Relaxed structures: GaP

Films of GaP with (001) faces were cut to different thicknesses. Each has the bulk's composition, and bare surfaces. The in-plane lattice was held at the bulk's, and all atoms relaxed.

The (001) surface of GaP (Fm-3m), 5.1 Å film, relaxed in r2SCAN (VASP):
4
Lattice="3.6179 0 0 0 3.6179 0 0 0 15.5448" pbc="T T F"
P 0 0 6.338
Ga 1.809 1.809 6.772
Ga 0 0 8.772
P 1.809 1.809 9.207

The (001) surface of GaP (Fm-3m), 5.1 Å film, relaxed in PBEsol (VASP):
4
Lattice="3.5986 0 0 0 3.5986 0 0 0 15.5448" pbc="T T F"
P 0 0 6.322
Ga 1.799 1.799 6.785
Ga 0 0 8.76
P 1.799 1.799 9.223

The (001) surface of GaP (Fm-3m), 7.6 Å film, relaxed in r2SCAN (VASP):
6
Lattice="3.6179 0 0 0 3.6179 0 0 0 18.0896" pbc="T T F"
P 0 0 6.434
Ga 1.809 1.809 6.567
Ga 0 0 9.045
P 1.809 1.809 9.045
Ga 1.809 1.809 11.522
P 0 0 11.655

The (001) surface of GaP (Fm-3m), 7.6 Å film, relaxed in PBEsol (VASP):
6
Lattice="3.5986 0 0 0 3.5986 0 0 0 18.0896" pbc="T T F"
P 0 0 6.45
Ga 1.799 1.799 6.567
Ga 0 0 9.045
P 1.799 1.799 9.045
Ga 1.799 1.799 11.523
P 0 0 11.639

The (001) surface of GaP (Fm-3m), 10.2 Å film, relaxed in r2SCAN (VASP):
8
Lattice="3.6179 0 0 0 3.6179 0 0 0 20.6344" pbc="T T F"
P 0 0 6.47
Ga 1.809 1.809 6.66
Ga 0 0 8.953
P 1.809 1.809 9.119
P 0 0 11.516
Ga 1.809 1.809 11.682
Ga 0 0 13.974
P 1.809 1.809 14.165

The (001) surface of GaP (Fm-3m), 10.2 Å film, relaxed in PBEsol (VASP):
8
Lattice="3.5986 0 0 0 3.5986 0 0 0 20.6344" pbc="T T F"
P 0 0 6.478
Ga 1.799 1.799 6.66
Ga 0 0 8.948
P 1.799 1.799 9.136
P 0 0 11.499
Ga 1.799 1.799 11.687
Ga 0 0 13.975
P 1.799 1.799 14.157

The (001) surface of GaP (Fm-3m), 12.7 Å film, relaxed in r2SCAN (VASP):
10
Lattice="3.6179 0 0 0 3.6179 0 0 0 23.1792" pbc="T T F"
P 0 0 6.439
Ga 1.809 1.809 6.584
Ga 0 0 8.947
P 1.809 1.809 9.116
P 0 0 11.59
Ga 1.809 1.809 11.59
P 1.809 1.809 14.063
Ga 0 0 14.232
Ga 1.809 1.809 16.595
P 0 0 16.74

The (001) surface of GaP (Fm-3m), 12.7 Å film, relaxed in PBEsol (VASP):
10
Lattice="3.5986 0 0 0 3.5986 0 0 0 23.1792" pbc="T T F"
P 0 0 6.444
Ga 1.799 1.799 6.596
Ga 0 0 8.943
P 1.799 1.799 9.131
P 0 0 11.59
Ga 1.799 1.799 11.59
P 1.799 1.799 14.048
Ga 0 0 14.237
Ga 1.799 1.799 16.584
P 0 0 16.735
